Relaxed structures: Ta6TiC7

The amount of N in Ta6TiC7 was varied, by putting it in place of one C atom (site 1 of 4) in cells of 56 and 14 atoms. In each cell the atoms and the lattice relaxed.

Ta6TiC7 (R-3m), relaxed in PBEsol:
{"group": "R-3m", "cell": {"a": 3.129, "c": 53.525}, "sites": [["C", "3a", 0, 0, 0], ["C", "6c", 0, 0, 0.1436], ["C", "6c", 0, 0, 0.2854], ["C", "6c", 0, 0, 0.4293], ["Ta", "6c", 0, 0, 0.0719], ["Ta", "6c", 0, 0, 0.2132], ["Ta", "6c", 0, 0, 0.3574], ["Ti", "3b", 0, 0, 0.5]]}

Ta6TiC7 (R-3m), relaxed in HSE06:
{"group": "R-3m", "cell": {"a": 3.134, "c": 53.686}, "sites": [["C", "3a", 0, 0, 0], ["C", "6c", 0, 0, 0.1437], ["C", "6c", 0, 0, 0.2854], ["C", "6c", 0, 0, 0.4293], ["Ta", "6c", 0, 0, 0.072], ["Ta", "6c", 0, 0, 0.2133], ["Ta", "6c", 0, 0, 0.3574], ["Ti", "3b", 0, 0, 0.5]]}

N substituting for C (site 1 of 4) in Ta6TiC7 (R-3m), 3.57% N, relaxed in r2SCAN:
{"group": "R3m", "cell": {"a": 6.289, "c": 53.801}, "sites": [["C", "3a", 0, 0, 0.0707], ["C", "3a", 0, 0, 0.2144], ["C", "3a", 0, 0, 0.3565], ["C", "3a", 0, 0, 0.5003], ["C", "3a", 0, 0, 0.6435], ["C", "3a", 0, 0, 0.7854], ["C", "9b", 0.0009, 0.5004, 0.5], ["C", "9b", 0.0014, 0.5007, 0.6433], ["C", "9b", 0.1667, 0.3333, 0.6898], ["C", "9b", 0.1667, 0.3334, 0.1188], ["C", "9b", 0.1668, 0.3336, 0.4041], ["C", "9b", 0.167, 0.334, 0.2627], ["C", "9b", 0.1674, 0.3348, 0.5481], ["N", "3a", 0, 0, 0.929], ["Ta", "3a", 0, 0, 0.1428], ["Ta", "3a", 0, 0, 0.2866], ["Ta", "3a", 0, 0, 0.428], ["Ta", "3a", 0, 0, 0.5719], ["Ta", "3a", 0, 0, 0.7134], ["Ta", "3a", 0, 0, 0.8575], ["Ta", "9b", 0.0008, 0.5004, 0.7132], ["Ta", "9b", 0.0017, 0.5009, 0.1425], ["Ta", "9b", 0.002, 0.501, 0.8576], ["Ta", "9b", 0.0062, 0.5031, 0.2868], ["Ta", "9b", 0.1676, 0.3353, 0.7616], ["Ta", "9b", 0.1717, 0.3434, 0.9049], ["Ti", "3a", 0, 0, 0.9997], ["Ti", "9b", 0.1672, 0.3344, 0.3333]]}

N substituting for C (site 1 of 4) in Ta6TiC7 (R-3m), 3.57% N, relaxed in PBEsol:
{"group": "R3m", "cell": {"a": 6.255, "c": 53.498}, "sites": [["C", "3a", 0, 0, 0.0706], ["C", "3a", 0, 0, 0.2145], ["C", "3a", 0, 0, 0.3563], ["C", "3a", 0, 0, 0.5003], ["C", "3a", 0, 0, 0.6436], ["C", "3a", 0, 0, 0.7854], ["C", "9b", 0, 0.5, 0.7854], ["C", "9b", 0.0006, 0.5003, 0.5], ["C", "9b", 0.0011, 0.5005, 0.6435], ["C", "9b", 0.1667, 0.3334, 0.6896], ["C", "9b", 0.1668, 0.3335, 0.404], ["C", "9b", 0.1669, 0.3337, 0.2627], ["C", "9b", 0.1672, 0.3344, 0.5481], ["N", "3a", 0, 0, 0.9291], ["Ta", "3a", 0, 0, 0.1427], ["Ta", "3a", 0, 0, 0.2867], ["Ta", "3a", 0, 0, 0.428], ["Ta", "3a", 0, 0, 0.572], ["Ta", "3a", 0, 0, 0.7133], ["Ta", "3a", 0, 0, 0.8575], ["Ta", "9b", 0.0005, 0.5002, 0.7131], ["Ta", "9b", 0.0013, 0.5006, 0.1426], ["Ta", "9b", 0.0014, 0.5007, 0.8575], ["Ta", "9b", 0.005, 0.5025, 0.2869], ["Ta", "9b", 0.1673, 0.3346, 0.7615], ["Ta", "9b", 0.1704, 0.3408, 0.9051], ["Ti", "3a", 0, 0, 0.9998], ["Ti", "9b", 0.1671, 0.3343, 0.3333]]}

N substituting for C (site 1 of 4) in Ta6TiC7 (R-3m), 14.3% N, relaxed in r2SCAN:
14
Lattice="-3.1388 0 0 1.5694 -2.7183 0 1.5694 0.9061 17.9272" pbc="T T T"
C 0 0 0.009
Ta -1.569 -0.906 1.324
C 0 -1.812 2.601
Ta 0 0 3.817
N -1.569 -0.906 5.164
Ta 0 -1.812 6.5
C 0 0 7.694
Ti -1.569 -0.906 8.945
C 0 -1.812 10.205
Ta 0 0 11.457
C 1.569 -0.906 12.762
Ta 0 -1.812 14.066
C 0 0 15.352
Ta 1.569 -0.906 16.631

N substituting for C (site 1 of 4) in Ta6TiC7 (R-3m), 14.3% N, relaxed in PBEsol:
14
Lattice="-3.1223 0 0 1.5611 -2.704 0 1.5611 0.9013 17.8223" pbc="T T T"
C 0 0 0.012
Ta -1.561 -0.901 1.311
C 0 -1.803 2.589
Ta 0 0 3.818
N -1.561 -0.901 5.138
Ta 0 -1.803 6.45
C 0 0 7.66
Ti -1.561 -0.901 8.893
C 0 -1.803 10.13
Ta 0 0 11.386
C 1.561 -0.901 12.683
Ta 0 -1.803 13.976
C 0 0 15.259
Ta 1.561 -0.901 16.539

N substituting for C (site 1 of 4) in Ta6TiC7 (R-3m), 14.3% N, relaxed in HSE06:
14
Lattice="-3.1297 0 0 1.5648 -2.7104 0 1.5648 0.9035 17.8409" pbc="T T T"
C 0 0 0.012
Ta -1.565 -0.903 1.324
C 0 -1.807 2.592
Ta 0 0 3.809
N -1.565 -0.903 5.145
Ta 0 -1.807 6.453
C 0 0 7.663
Ti -1.565 -0.903 8.897
C 0 -1.807 10.141
Ta 0 0 11.4
C 1.565 -0.903 12.697
Ta 0 -1.807 13.996
C 0 0 15.28
Ta 1.565 -0.903 16.556
